La5TlS4 (I4/m)

La5TlS4 was derived from La5InSe4 (I4/m) by replacing In by Tl, then replacing Se by S.

r2SCAN: meta-GGA DFT (VASP), gave the structure
PBEsol: plane-wave DFT (VASP), relaxed for itself
PET-MAD-S 1.6: machine-learned potential, relaxed for itself
SOGGA: plane-wave DFT (VASP), relaxed for itself

Computing times, on virtual CPUs of a shared Intel Xeon server
Method | k-points | One run
r2SCAN (VASP) | 6×6×6 | 11 min on 16 CPUs
PBEsol (VASP) | 6×6×6 | 3 min on 4 CPUs
SOGGA (VASP) | 6×6×6 | 3.4 min on 4 CPUs
PET-MAD-S 1.6 | n/a | under 1 s on 1 CPU
One run is the wall time to compute the 10-atom cell from scratch, at fixed geometry with those k-points, plus any analysis of its bands, orbitals and charges, which differs between methods.

The formation energy's elemental references include the S8 molecule. SOGGA is a GGA for solids, which keeps the gradient expansion to second order. The density of states is a broadened average over interpolated bands, and can be 20% or more from the value at the Fermi level itself.

Property | Method and value
Formation energy (eV/atom) | r2SCAN gives −2.026, PBEsol gives −1.812, PET-MAD-S 1.6 gives −2.027, SOGGA gives −1.788
Volume per atom (Å³) | r2SCAN gives 27.50, PBEsol gives 26.26, PET-MAD-S 1.6 gives 27.43, SOGGA gives 25.93
Bulk modulus (GPa) | PET-MAD-S 1.6 gives 74
Density of states within 0.4 eV of E_F (states/eV per atom) | r2SCAN gives 0.45, PBEsol gives 0.50, SOGGA gives 0.48

It has no band gap in r2SCAN, and the states at the Fermi level are mainly La d and La f.

At 0 K, PET-MAD-S 1.6 finds no imaginary vibration in a supercell of 80 atoms.

The crystal is tetragonal (I4/m). Its primitive cell in fractional coordinates:
a, b, c = 7.396, 7.396, 7.396 Å; α, β, γ = 99.56°, 99.56°, 131.9°
S 0.104 0.6989 0.803
S 0.896 0.3011 0.197
S 0.3011 0.104 0.4051
S 0.6989 0.896 0.5949
Tl 0.5 0.5 0
La 0 0 0
La 0.1887 0.3945 0.5832
La 0.8113 0.6055 0.4168
La 0.6055 0.1887 0.7942
La 0.3945 0.8113 0.2058